Relaxed structures: MnZn

In MnZn, every Zn atom was replaced by Al or Hg. Each began in the structure of MnZn, and the atoms and the lattice relaxed within its symmetry.

MnHg (Pm-3m), held on the lattice of MnZn, spin-polarized, relaxed in PBEsol (VASP):
{"group": "Pm-3m", "cell": {"a": 2.941}, "sites": [["Hg", "1b", 0.5, 0.5, 0.5], ["Mn", "1a", 0, 0, 0]]}
